Relaxed structures: SrBiAs

In SrBiAs, every Bi atom was replaced by P, Sn, Sb or Pb. Each began in the structure of SrBiAs, and the atoms and the lattice relaxed within its symmetry.

SrBiAs (Cmcm), relaxed in PBEsol:
{"group": "Cmcm", "cell": {"a": 4.515, "b": 18.006, "c": 4.355}, "sites": [["As", "4c", 0, 0.4625, 0.75], ["Bi", "4c", 0, 0.253, 0.25], ["Sr", "4c", 0, 0.0947, 0.75]]}

SrSbAs (Cmcm), held on the lattice of SrBiAs, relaxed in PBEsol:
{"group": "Cmcm", "cell": {"a": 4.518, "b": 17.996, "c": 4.35}, "sites": [["As", "4c", 0, 0.4631, 0.75], ["Sb", "4c", 0, 0.2527, 0.25], ["Sr", "4c", 0, 0.0989, 0.75]]}
